Computed properties of Ba2La2CdO6 (I4/mmm)

Ba2La2CdO6 was derived from Ba2Sc2MnO6 (I4/mmm; itself made from Tl2Ba2CuO6 by substitution) by replacing Sc by La, then replacing Mn by Cd.

We optimised the atoms and lattice with plane-wave PBEsol in VASP, keeping the symmetry. For comparison we relaxed it with the machine-learned potential PET-OMat-S.

Computing times, on virtual CPUs of a shared server
Method | k-points | One run
PBEsol (VASP) | 8×8×8 | 2.3 min on 8 CPUs
LAK (VASP) | 8×8×8 | 6.9 min on 8 CPUs
PET-OMat-S | n/a | under 1 s on 1 CPU
One run is the wall time to compute the 11-atom cell from scratch, at fixed geometry with those k-points, plus any analysis of its bands, orbitals and charges, which differs between methods.

A machine-learned potential finds that this structure, once disturbed, distorts and gains at least 169 meV per atom. The density of states is a broadened average over interpolated bands, and can be 20% or more from the value at the Fermi level itself.

The crystal is tetragonal (I4/mmm). Its primitive cell in POSCAR format:
Ba2La2CdO6
1.0
-2.8693 0 2.8693
-2.8693 0 -2.8693
0 -12.2205 2.8693
O La Cd Ba
6 2 1 2
Direct
0.7955 0.2045 0.409
0.2045 0.7955 0.591
0.3888 0.6112 0.2224
0.6112 0.3888 0.7776
0.5 0 0
0 0.5 0
0.6969 0.3031 0.6063
0.3031 0.6969 0.3937
0.5 0.5 0
0.9235 0.0765 0.153
0.0765 0.9235 0.847

At 0 K, PET-OMat-S finds it unstable, with imaginary vibration at the zone centre (down to 144i cm⁻¹).

Formation energy (eV/atom): PBEsol gives −2.461
Volume per atom (Å³): PBEsol gives 18.29, PET-OMat-S gives 19.31
Density of states within 0.4 eV of E_F (states/eV per atom): PBEsol gives 0.07

It has no band gap in PBEsol, and the states at the Fermi level are mainly La d and O p.